Relaxed structures: AgAuPdSn

Films of AgAuPdSn with (100) faces were cut to different thicknesses. Each has the bulk's composition, and bare surfaces. Indices refer to the conventional cell of the ordered crystal (Pmn21). The in-plane lattice was held at the bulk's, and all atoms relaxed.

The (100) surface of AgAuPdSn (Pmn21), 4.7 Å film, relaxed in PBEsol (VASP):
8
Lattice="5.0289 0 0 0 5.8755 0 0 0 15.3379" pbc="T T F"
Ag 0.863 1.417 6.371
Sn 3.388 3.003 6.446
Au 3.366 5.827 6.505
Pd 0.85 4.441 6.686
Pd 4.179 1.503 8.652
Au 1.663 2.889 8.832
Sn 1.641 0.065 8.892
Ag 4.166 4.355 8.967

The (100) surface of AgAuPdSn (Pmn21), 7.0 Å film, relaxed in PBEsol (VASP):
12
Lattice="5.0289 0 0 0 5.8755 0 0 0 17.6758" pbc="T T F"
Ag 0.826 1.441 6.403
Sn 3.365 2.979 6.401
Au 3.393 0.005 6.469
Pd 0.881 4.418 6.636
Sn 1.61 0.033 8.838
Pd 4.176 1.495 8.838
Au 1.676 2.877 8.838
Ag 4.166 4.349 8.838
Pd 0.881 4.418 11.04
Au 3.393 0.005 11.206
Ag 0.826 1.441 11.272
Sn 3.365 2.979 11.275

The (100) surface of AgAuPdSn (Pmn21), 9.4 Å film, relaxed in PBEsol (VASP):
16
Lattice="5.0289 0 0 0 5.8755 0 0 0 20.0137" pbc="T T F"
Ag 0.8 1.46 6.41
Sn 3.34 3.012 6.383
Au 3.377 0.035 6.501
Pd 0.86 4.415 6.623
Au 1.677 2.875 8.816
Ag 4.191 4.364 8.844
Sn 1.624 5.868 8.822
Pd 4.182 1.473 8.861
Ag 0.838 1.426 11.17
Sn 3.405 2.93 11.192
Pd 0.847 4.411 11.152
Au 3.352 5.813 11.197
Pd 4.169 1.477 13.39
Au 1.652 2.973 13.513
Sn 1.689 0.074 13.63
Ag 4.229 4.398 13.604
